Relaxed structures: Ti3Ga

In Ti3Ga, every Ti atom was replaced by Zr, Nb or Ta. Each began in the structure of Ti3Ga, and the atoms and the lattice relaxed within its symmetry.

Ti3Ga (Pmmn), relaxed in LDA (VASP):
{"group": "Pmmn", "origin": 2, "cell": {"a": 4.55, "b": 5.351, "c": 5.02}, "sites": [["Ga", "2b", 0.25, 0.75, 0.1641], ["Ti", "2a", 0.25, 0.25, 0.1352], ["Ti", "4e", 0.25, 0.0022, 0.6494]]}

Ti3Ga (Pmmn), relaxed in SCAN+rVV10 (VASP):
{"group": "Pmmn", "origin": 2, "cell": {"a": 4.625, "b": 5.458, "c": 5.103}, "sites": [["Ga", "2b", 0.25, 0.75, 0.1659], ["Ti", "2a", 0.25, 0.25, 0.1342], ["Ti", "4e", 0.25, 0.0018, 0.6508]]}

Ti3Ga (Pmmn), relaxed in r2SCAN+SOC (our DFT code):
{"group": "Pmmn", "origin": 2, "cell": {"a": 4.626, "b": 5.474, "c": 5.126}, "sites": [["Ga", "2b", 0.25, 0.75, 0.164], ["Ti", "2a", 0.25, 0.25, 0.1339], ["Ti", "4e", 0.25, 0.0031, 0.6482]]}

Ti3Ga (Pmmn), relaxed in HSE06 (our DFT code):
{"group": "Pmmn", "origin": 2, "cell": {"a": 4.622, "b": 5.476, "c": 5.116}, "sites": [["Ga", "2b", 0.25, 0.75, 0.1636], ["Ti", "2a", 0.25, 0.25, 0.1344], ["Ti", "4e", 0.25, 0.0039, 0.6464]]}

Zr3Ga (Pmmn), relaxed in PBEsol (our DFT code):
{"group": "Pmmn", "origin": 2, "cell": {"a": 5.011, "b": 5.875, "c": 5.465}, "sites": [["Ga", "2b", 0.25, 0.75, 0.1681], ["Zr", "2a", 0.25, 0.25, 0.1324], ["Zr", "4e", 0.25, 0.0006, 0.655]]}

Zr3Ga (Pmmn), relaxed in LDA (VASP):
{"group": "Pmmn", "origin": 2, "cell": {"a": 4.972, "b": 5.828, "c": 5.404}, "sites": [["Ga", "2b", 0.25, 0.75, 0.1684], ["Zr", "2a", 0.25, 0.25, 0.1311], ["Zr", "4e", 0.25, 0.0002, 0.6553]]}

Zr3Ga (Pmmn), relaxed in SCAN+rVV10 (VASP):
{"group": "Pmmn", "origin": 2, "cell": {"a": 5.042, "b": 5.893, "c": 5.532}, "sites": [["Ga", "2b", 0.25, 0.75, 0.1674], ["Zr", "2a", 0.25, 0.25, 0.1308], ["Zr", "4e", 0.25, 0.0012, 0.6527]]}

Zr3Ga (Pmmn), relaxed in r2SCAN+SOC (our DFT code):
{"group": "Pmmn", "origin": 2, "cell": {"a": 5.055, "b": 5.913, "c": 5.588}, "sites": [["Ga", "2b", 0.25, 0.75, 0.1674], ["Zr", "2a", 0.25, 0.25, 0.1308], ["Zr", "4e", 0.25, 0.0021, 0.652]]}

Zr3Ga (Pmmn), relaxed in HSE06 (our DFT code):
{"group": "Pmmn", "origin": 2, "cell": {"a": 5.045, "b": 5.929, "c": 5.603}, "sites": [["Ga", "2b", 0.25, 0.75, 0.1675], ["Zr", "2a", 0.25, 0.25, 0.1313], ["Zr", "4e", 0.25, 0.0029, 0.6511]]}

Nb3Ga (Pmmn), unstable to distortion according to a learned potential, relaxed in r2SCAN (our DFT code):
{"group": "Pmmn", "origin": 2, "cell": {"a": 4.683, "b": 5.485, "c": 5.392}, "sites": [["Ga", "2b", 0.25, 0.75, 0.1653], ["Nb", "2a", 0.25, 0.25, 0.1151], ["Nb", "4e", 0.25, 0.5098, 0.6472]]}

Nb3Ga (Pmmn), unstable to distortion according to a learned potential, relaxed in PBEsol (our DFT code):
{"group": "Pmmn", "origin": 2, "cell": {"a": 4.645, "b": 5.45, "c": 5.339}, "sites": [["Ga", "2b", 0.25, 0.75, 0.165], ["Nb", "2a", 0.25, 0.25, 0.1165], ["Nb", "4e", 0.25, 0.5099, 0.6477]]}

Nb3Ga (Pmmn), unstable to distortion according to a learned potential, relaxed in r2SCAN+SOC (our DFT code):
{"group": "Pmmn", "origin": 2, "cell": {"a": 4.684, "b": 5.484, "c": 5.393}, "sites": [["Ga", "2b", 0.25, 0.75, 0.1652], ["Nb", "2a", 0.25, 0.25, 0.1151], ["Nb", "4e", 0.25, 0.5097, 0.6472]]}

Nb3Ga (Pmmn), unstable to distortion according to a learned potential, relaxed in HSE06 (our DFT code):
{"group": "Pmmn", "origin": 2, "cell": {"a": 4.668, "b": 5.45, "c": 5.401}, "sites": [["Ga", "2b", 0.25, 0.75, 0.1656], ["Nb", "2a", 0.25, 0.25, 0.1133], ["Nb", "4e", 0.25, 0.5097, 0.6471]]}

Ta3Ga (Pmmn), unstable to distortion according to a learned potential, relaxed in PBEsol (our DFT code):
{"group": "Pmmn", "origin": 2, "cell": {"a": 4.663, "b": 5.496, "c": 5.281}, "sites": [["Ga", "2b", 0.25, 0.75, 0.1626], ["Ta", "2a", 0.25, 0.25, 0.1238], ["Ta", "4e", 0.25, 0.5083, 0.6486]]}

Ta3Ga (Pmmn), unstable to distortion according to a learned potential, relaxed in r2SCAN+SOC (our DFT code):
{"group": "Pmmn", "origin": 2, "cell": {"a": 4.684, "b": 5.531, "c": 5.313}, "sites": [["Ga", "2b", 0.25, 0.75, 0.163], ["Ta", "2a", 0.25, 0.25, 0.1237], ["Ta", "4e", 0.25, 0.5081, 0.6482]]}

Ta3Ga (Pmmn), unstable to distortion according to a learned potential, relaxed in HSE06 (our DFT code):
{"group": "Pmmn", "origin": 2, "cell": {"a": 4.679, "b": 5.519, "c": 5.348}, "sites": [["Ga", "2b", 0.25, 0.75, 0.1637], ["Ta", "2a", 0.25, 0.25, 0.1215], ["Ta", "4e", 0.25, 0.5085, 0.6486]]}

Zr3Ga (Pmmn), held on the lattice of Ti3Ga, relaxed in r2SCAN (our DFT code):
{"group": "Pmmn", "origin": 2, "cell": {"a": 4.626, "b": 5.475, "c": 5.126}, "sites": [["Ga", "2b", 0.25, 0.75, 0.1692], ["Zr", "2a", 0.25, 0.25, 0.1194], ["Zr", "4e", 0.25, 0.5011, 0.6532]]}

Zr3Ga (Pmmn), held on the lattice of Ti3Ga, relaxed in PBEsol (our DFT code):
{"group": "Pmmn", "origin": 2, "cell": {"a": 4.594, "b": 5.424, "c": 5.079}, "sites": [["Ga", "2b", 0.25, 0.75, 0.1687], ["Zr", "2a", 0.25, 0.25, 0.1203], ["Zr", "4e", 0.25, 0.5021, 0.6532]]}

Zr3Ga (Pmmn), held on the lattice of Ti3Ga, relaxed in r2SCAN+SOC (our DFT code):
{"group": "Pmmn", "origin": 2, "cell": {"a": 4.627, "b": 5.474, "c": 5.126}, "sites": [["Ga", "2b", 0.25, 0.75, 0.1693], ["Zr", "2a", 0.25, 0.25, 0.1195], ["Zr", "4e", 0.25, 0.5012, 0.6533]]}

Zr3Ga (Pmmn), held on the lattice of Ti3Ga, relaxed in HSE06 (our DFT code):
{"group": "Pmmn", "origin": 2, "cell": {"a": 4.622, "b": 5.477, "c": 5.114}, "sites": [["Ga", "2b", 0.25, 0.75, 0.1706], ["Zr", "2a", 0.25, 0.25, 0.1237], ["Zr", "4e", 0.25, 0.0002, 0.6555]]}
